Trigonal Cd4BiAsCl2 from first principles

This crystal was built from Cd2AsCl (P3m1; itself made from CdSe by substitution) by making a 1 + 1 superlattice of As and Bi (0001) planes (on the ordered crystal's own axes).

The geometry is from PBE (GPAW, 550 eV cutoff) under symmetry constraints. Values from the machine-learned potential PET-MAD-S 1.6 and RPBE (VASP) follow a separate relaxation.

Computing times, on virtual CPUs of a shared server
Method | k-points | One run
PBE (GPAW) | 9×9×3 | 2.7 min on 4 CPUs
RPBE (VASP) | 9×9×3 | not given
r2SCAN (VASP) | 9×9×3 | not given
PET-MAD-S 1.6 | n/a | under 1 s on 1 CPU
One run is the wall time to compute the 8-atom cell from scratch, at fixed geometry with those k-points, plus any analysis of its bands, orbitals and charges, which differs between methods.

A machine-learned potential finds that this structure, once disturbed, distorts and gains at least 41 meV per atom. The density of states is a broadened average over interpolated bands, and can be 20% or more from the value at the Fermi level itself.

Property | Method and value
Formation energy (eV/atom) | PBE gives −0.320, PET-MAD-S 1.6 gives −0.409
Volume per atom (Å³) | PBE gives 33.42, PET-MAD-S 1.6 gives 31.75, RPBE gives 36.41
Bulk modulus (GPa) | PET-MAD-S 1.6 gives 28
Density of states within 0.4 eV of E_F (states/eV per atom) | PBE gives 0.19, RPBE gives 0.17

It has no band gap in PBE.

At 0 K, PET-MAD-S 1.6 finds it unstable, with imaginary vibration in a supercell of 32 atoms (down to 34i cm⁻¹).

The crystal is trigonal (P3m1). Its primitive cell in fractional coordinates:
a, b, c = 4.665, 4.665, 14.188 Å; α, β, γ = 90°, 90°, 120°
Cl 0.6667 0.3333 0.1783
Cl 0.6667 0.3333 0.6955
Bi 0 0 0.4436
As 0 0 0.9555
Cd 0 0 0.2444
Cd 0 0 0.7749
Cd 0.6667 0.3333 0.494
Cd 0.6667 0.3333 0.9655